Relaxed structures: Au3Ag

In Au3Ag, one Ag atom in 8 was replaced by Li or Cu. All runs used one cell of 32 atoms, in which the atoms and the lattice relaxed.

Au3Ag (Cmmm), relaxed in r2SCAN:
{"group": "Cmmm", "cell": {"a": 5.815, "b": 8.258, "c": 2.91}, "sites": [["Ag", "2a", 0, 0, 0], ["Au", "2b", 0, 0.5, 0], ["Au", "4f", 0.25, 0.25, 0.5]]}

Au3Ag (Cmmm), relaxed in PBEsol:
{"group": "Cmmm", "cell": {"a": 5.735, "b": 8.234, "c": 2.863}, "sites": [["Ag", "2a", 0, 0, 0], ["Au", "2b", 0, 0.5, 0], ["Au", "4f", 0.25, 0.25, 0.5]]}

Au3Ag (Cmmm), relaxed in HSE06:
{"group": "Cmmm", "cell": {"a": 5.832, "b": 8.254, "c": 2.921}, "sites": [["Ag", "2a", 0, 0, 0], ["Au", "2b", 0, 0.5, 0], ["Au", "4f", 0.25, 0.25, 0.5]]}

Au3Ag (Cmmm), relaxed in HSEsol:
{"group": "Cmmm", "cell": {"a": 5.747, "b": 8.195, "c": 2.874}, "sites": [["Ag", "2a", 0, 0, 0], ["Au", "2b", 0, 0.5, 0], ["Au", "4f", 0.25, 0.25, 0.5]]}

Li substituting for Ag in Au3Ag (Cmmm), 1 in 8, relaxed in r2SCAN:
{"group": "Fmmm", "cell": {"a": 11.589, "b": 11.627, "c": 16.494}, "sites": [["Ag", "4b", 0, 0, 0.5], ["Ag", "8d", 0.25, 0, 0.25], ["Ag", "8f", 0.25, 0.25, 0.25], ["Ag", "8h", 0, 0.2493, 0], ["Au", "8c", 0, 0.25, 0.25], ["Au", "8e", 0.25, 0.25, 0], ["Au", "8g", 0.2462, 0, 0], ["Au", "8i", 0, 0, 0.2499], ["Au", "32p", 0.1235, 0.1239, 0.1236], ["Au", "32p", 0.1254, 0.125, 0.3751], ["Li", "4a", 0, 0, 0]]}

Li substituting for Ag in Au3Ag (Cmmm), 1 in 8, relaxed in PBEsol:
{"group": "Fmmm", "cell": {"a": 11.424, "b": 11.434, "c": 16.467}, "sites": [["Ag", "4b", 0, 0, 0.5], ["Ag", "8d", 0.25, 0, 0.25], ["Ag", "8f", 0.25, 0.25, 0.25], ["Ag", "8h", 0, 0.2485, 0], ["Au", "8c", 0, 0.25, 0.25], ["Au", "8e", 0.25, 0.25, 0], ["Au", "8g", 0.2464, 0, 0], ["Au", "8i", 0, 0, 0.25], ["Au", "32p", 0.1238, 0.1241, 0.124], ["Au", "32p", 0.1253, 0.125, 0.3753], ["Li", "4a", 0, 0, 0]]}

Li substituting for Ag in Au3Ag (Cmmm), 1 in 8, relaxed in HSE06:
{"group": "Fmmm", "cell": {"a": 11.63, "b": 11.667, "c": 16.48}, "sites": [["Ag", "4b", 0, 0, 0.5], ["Ag", "8d", 0.25, 0, 0.25], ["Ag", "8f", 0.25, 0.25, 0.25], ["Ag", "8h", 0, 0.2487, 0], ["Au", "8c", 0, 0.25, 0.25], ["Au", "8e", 0.25, 0.25, 0], ["Au", "8g", 0.2466, 0, 0], ["Au", "8i", 0, 0, 0.25], ["Au", "32p", 0.1236, 0.1239, 0.1238], ["Au", "32p", 0.1253, 0.1251, 0.3752], ["Li", "4a", 0, 0, 0]]}

Li substituting for Ag in Au3Ag (Cmmm), 1 in 8, relaxed in HSEsol:
{"group": "Fmmm", "cell": {"a": 11.456, "b": 11.478, "c": 16.371}, "sites": [["Ag", "4b", 0, 0, 0.5], ["Ag", "8d", 0.25, 0, 0.25], ["Ag", "8f", 0.25, 0.25, 0.25], ["Ag", "8h", 0, 0.2485, 0], ["Au", "8c", 0, 0.25, 0.25], ["Au", "8e", 0.25, 0.25, 0], ["Au", "8g", 0.2466, 0, 0], ["Au", "8i", 0, 0, 0.2501], ["Au", "32p", 0.1238, 0.124, 0.1241], ["Au", "32p", 0.1253, 0.1251, 0.3753], ["Li", "4a", 0, 0, 0]]}

Cu substituting for Ag in Au3Ag (Cmmm), 1 in 8, relaxed in r2SCAN:
{"group": "Fmmm", "cell": {"a": 11.59, "b": 11.631, "c": 16.447}, "sites": [["Ag", "4b", 0, 0, 0.5], ["Ag", "8d", 0.25, 0, 0.25], ["Ag", "8f", 0.25, 0.25, 0.25], ["Ag", "8h", 0, 0.2477, 0], ["Au", "8c", 0, 0.25, 0.25], ["Au", "8e", 0.25, 0.25, 0], ["Au", "8g", 0.2455, 0, 0], ["Au", "8i", 0, 0, 0.2512], ["Au", "32p", 0.1228, 0.1232, 0.1232], ["Au", "32p", 0.1257, 0.1254, 0.3755], ["Cu", "4a", 0, 0, 0]]}

Cu substituting for Ag in Au3Ag (Cmmm), 1 in 8, relaxed in PBEsol:
{"group": "Fmmm", "cell": {"a": 11.419, "b": 11.447, "c": 16.416}, "sites": [["Ag", "4b", 0, 0, 0.5], ["Ag", "8d", 0.25, 0, 0.25], ["Ag", "8f", 0.25, 0.25, 0.25], ["Ag", "8h", 0, 0.2472, 0], ["Au", "8c", 0, 0.25, 0.25], ["Au", "8e", 0.25, 0.25, 0], ["Au", "8g", 0.2455, 0, 0], ["Au", "8i", 0, 0, 0.2509], ["Au", "32p", 0.1232, 0.1235, 0.1235], ["Au", "32p", 0.1255, 0.1253, 0.3755], ["Cu", "4a", 0, 0, 0]]}

Cu substituting for Ag in Au3Ag (Cmmm), 1 in 8, relaxed in HSE06:
{"group": "Fmmm", "cell": {"a": 11.63, "b": 11.671, "c": 16.44}, "sites": [["Ag", "4b", 0, 0, 0.5], ["Ag", "8d", 0.25, 0, 0.25], ["Ag", "8f", 0.25, 0.25, 0.25], ["Ag", "8h", 0, 0.2477, 0], ["Au", "8c", 0, 0.25, 0.25], ["Au", "8e", 0.25, 0.25, 0], ["Au", "8g", 0.2461, 0, 0], ["Au", "8i", 0, 0, 0.251], ["Au", "32p", 0.123, 0.1233, 0.1234], ["Au", "32p", 0.1256, 0.1253, 0.3755], ["Cu", "4a", 0, 0, 0]]}

Cu substituting for Ag in Au3Ag (Cmmm), 1 in 8, relaxed in HSEsol:
{"group": "Fmmm", "cell": {"a": 11.446, "b": 11.482, "c": 16.347}, "sites": [["Ag", "4b", 0, 0, 0.5], ["Ag", "8d", 0.25, 0, 0.25], ["Ag", "8f", 0.25, 0.25, 0.25], ["Ag", "8h", 0, 0.2474, 0], ["Au", "8c", 0, 0.25, 0.25], ["Au", "8e", 0.25, 0.25, 0], ["Au", "8g", 0.2458, 0, 0], ["Au", "8i", 0, 0, 0.2509], ["Au", "32p", 0.1232, 0.1235, 0.1236], ["Au", "32p", 0.1255, 0.1253, 0.3755], ["Cu", "4a", 0, 0, 0]]}
